Computed properties of LiAlPI (R3m)

LiAlPI was modelled from LiAlPBr (R3m; itself made from ZnS by substitution) by replacing Br by I.

Structure relaxed by LDA in the program Quantum ESPRESSO. Also run on that structure: r2SCAN+rVV10 (VASP). Relaxed separately: the machine-learned potential PET-OMAD-S.

Computing times, on virtual CPUs of a shared server
Method | k-points | One run
LDA (Quantum ESPRESSO) | 11×11×11 | 1.9 min on 2 CPUs
r2SCAN+rVV10 (VASP) | 11×11×11 | not given
PET-OMAD-S | n/a | under 1 s on 1 CPU
One run is the wall time to compute the 4-atom cell from scratch, at fixed geometry with those k-points, plus any analysis of its bands, orbitals and charges, which differs between methods.

The density of states is a broadened average over interpolated bands, and can be 20% or more from the value at the Fermi level itself. The orbitals' densities at the program's own Fermi level add up to more than the LDA density of states. Two such values in three are over 10% too low, and some by half. The formation energy's elemental references include the I2 molecule and orthorhombic P. The Fermi velocity is from interpolated bands, which at times puts it 10 to 20% too low.

The crystal is trigonal (R3m). Its primitive cell in fractional coordinates:
a, b, c = 4.179, 4.179, 6.9 Å; α, β, γ = 107.63°, 107.63°, 60°
Li 0.0323 0.0323 0.0969
Al 0.4714 0.4714 0.4142
P 0.3611 0.3611 0.0834
I 0.8852 0.8852 0.6555

At 0 K, PET-OMAD-S finds no imaginary vibration in a supercell of 32 atoms.

Property | Method and value
Formation energy (eV/atom) | LDA gives −0.252, PET-OMAD-S gives −0.173
Volume per atom (Å³) | LDA gives 24.44, PET-OMAD-S gives 25.35
Bulk modulus (GPa) | PET-OMAD-S gives 20
Density of states at E_F (states/eV per atom) | LDA gives 0.15, r2SCAN+rVV10 gives 0.06
Mean Fermi velocity (10⁵ m/s) | LDA gives 2.9

It has no band gap in LDA.